Relaxed structures: Zn2SnGeO6

Biaxial strain was applied to Zn2SnGeO6 in the (0001) plane. Positive strain is tensile. The atoms and the rest of the lattice relaxed, so that the only stress is the imposed one.

Zn2SnGeO6 (R3), relaxed in r2SCAN (VASP):
{"group": "R3", "cell": {"a": 5.158, "c": 13.891}, "sites": [["Ge", "3a", 0, 0, 0.8461], ["O", "9b", 0.0001, 0.3672, 0.5793], ["O", "9b", 0.001, 0.7103, 0.7548], ["Sn", "3a", 0, 0, 0.151], ["Zn", "3a", 0, 0, 0.3672], ["Zn", "3a", 0, 0, 0.6334]]}

Zn2SnGeO6 (R3), +0.75% biaxial strain in the (0001) plane, relaxed in r2SCAN (VASP):
{"group": "R3", "cell": {"a": 5.196, "c": 13.808}, "sites": [["Ge", "3a", 0, 0, 0.8462], ["O", "9b", 0.0003, 0.3674, 0.5792], ["O", "9b", 0.0015, 0.7107, 0.7547], ["Sn", "3a", 0, 0, 0.1509], ["Zn", "3a", 0, 0, 0.3685], ["Zn", "3a", 0, 0, 0.6327]]}

Zn2SnGeO6 (R3), +0.75% biaxial strain in the (0001) plane, relaxed in PBE (VASP):
{"group": "R3", "cell": {"a": 5.266, "c": 14.043}, "sites": [["Ge", "3a", 0, 0, 0.8461], ["O", "9b", 0.0008, 0.3668, 0.5784], ["O", "9b", 0.0036, 0.7118, 0.7542], ["Sn", "3a", 0, 0, 0.1518], ["Zn", "3a", 0, 0, 0.3719], ["Zn", "3a", 0, 0, 0.6324]]}

Zn2SnGeO6 (R3), +1.5% biaxial strain in the (0001) plane, relaxed in r2SCAN (VASP):
{"group": "R3", "cell": {"a": 5.235, "c": 13.73}, "sites": [["Ge", "3a", 0, 0, 0.1537], ["O", "9b", 0.034, 0.334, 0.7544], ["O", "9b", 0.0445, 0.6689, 0.9122], ["Sn", "3a", 0, 0, 0.8491], ["Zn", "3a", 0, 0, 0.3678], ["Zn", "3a", 0, 0, 0.6295]]}

Zn2SnGeO6 (R3), +1.5% biaxial strain in the (0001) plane, relaxed in PBE (VASP):
{"group": "R3", "cell": {"a": 5.306, "c": 13.97}, "sites": [["Ge", "3a", 0, 0, 0.846], ["O", "9b", 0.0013, 0.3668, 0.5781], ["O", "9b", 0.0041, 0.712, 0.754], ["Sn", "3a", 0, 0, 0.1518], ["Zn", "3a", 0, 0, 0.374], ["Zn", "3a", 0, 0, 0.6317]]}

Zn2SnGeO6 (R3), +2.25% biaxial strain in the (0001) plane, relaxed in r2SCAN (VASP):
{"group": "R3", "cell": {"a": 5.274, "c": 13.657}, "sites": [["Ge", "3a", 0, 0, 0.8463], ["O", "9b", 0.001, 0.3673, 0.5787], ["O", "9b", 0.0028, 0.7115, 0.7543], ["Sn", "3a", 0, 0, 0.1509], ["Zn", "3a", 0, 0, 0.3725], ["Zn", "3a", 0, 0, 0.6314]]}

Zn2SnGeO6 (R3), +2.25% biaxial strain in the (0001) plane, relaxed in PBE (VASP):
{"group": "R3", "cell": {"a": 5.345, "c": 13.904}, "sites": [["Ge", "3a", 0, 0, 0.154], ["O", "9b", 0.0333, 0.3352, 0.7556], ["O", "9b", 0.0455, 0.6713, 0.9129], ["Sn", "3a", 0, 0, 0.848], ["Zn", "3a", 0, 0, 0.3689], ["Zn", "3a", 0, 0, 0.6234]]}

Zn2SnGeO6 (R3), +2.25% biaxial strain in the (0001) plane, other dimensions held, relaxed in r2SCAN (VASP):
{"group": "R3", "cell": {"a": 5.274, "c": 13.891}, "sites": [["Ge", "3a", 0, 0, 0.8456], ["O", "9b", 0.0018, 0.3671, 0.5777], ["O", "9b", 0.0038, 0.7117, 0.7546], ["Sn", "3a", 0, 0, 0.152], ["Zn", "3a", 0, 0, 0.3734], ["Zn", "3a", 0, 0, 0.6322]]}

Zn2SnGeO6 (R3), +2.25% biaxial strain in the (0001) plane, other dimensions held, relaxed in PBE (VASP):
{"group": "R3", "cell": {"a": 5.345, "c": 14.117}, "sites": [["Ge", "3a", 0, 0, 0.1549], ["O", "9b", 0.0327, 0.3367, 0.7571], ["O", "9b", 0.0461, 0.673, 0.913], ["Sn", "3a", 0, 0, 0.8466], ["Zn", "3a", 0, 0, 0.3684], ["Zn", "3a", 0, 0, 0.6198]]}
